Relaxed structures: CeAl2

One point defect at a time was put into CeAl2: Al vacancy; Ce vacancy; Al-on-Ce antisite. The perfect cell has 24 atoms. Its lattice was held, and the atoms relaxed.

CeAl2 (Fd-3m), spin-polarized, relaxed in PBEsol (VASP):
{"group": "Fd-3m", "origin": 2, "cell": {"a": 7.864}, "sites": [["Al", "16d", 0, 0, 0.5], ["Ce", "8a", 0.125, 0.125, 0.125]]}

A neutral Al vacancy in CeAl2 (Fd-3m), 24-atom cell, spin-polarized, relaxed in PBEsol (VASP):
{"group": "R-3m", "cell": {"a": 11.121, "c": 13.621}, "sites": [["Al", "9e", 0, 0.5, 0], ["Al", "18g", 0, 0.2483, 0.5], ["Al", "18h", 0.0828, 0.1655, 0.1637], ["Ce", "6c", 0, 0, 0.3753], ["Ce", "18h", 0.006, 0.503, 0.3803]]}

A neutral Ce vacancy in CeAl2 (Fd-3m), 24-atom cell, spin-polarized, relaxed in PBEsol (VASP):
{"group": "P-43m", "cell": {"a": 7.864}, "sites": [["Al", "4e", 0.3759, 0.3759, 0.6241], ["Al", "12i", 0.1269, 0.1269, 0.6215], ["Ce", "3c", 0, 0.5, 0.5], ["Ce", "4e", 0.2404, 0.2404, 0.2404]]}

A neutral Al-on-Ce antisite in CeAl2 (Fd-3m), 24-atom cell, spin-polarized, relaxed in PBEsol (VASP):
{"group": "P-43m", "cell": {"a": 7.864}, "sites": [["Al", "1a", 0, 0, 0], ["Al", "4e", 0.3757, 0.3757, 0.6243], ["Al", "12i", 0.1263, 0.1263, 0.6232], ["Ce", "3c", 0, 0.5, 0.5], ["Ce", "4e", 0.2417, 0.2417, 0.2417]]}
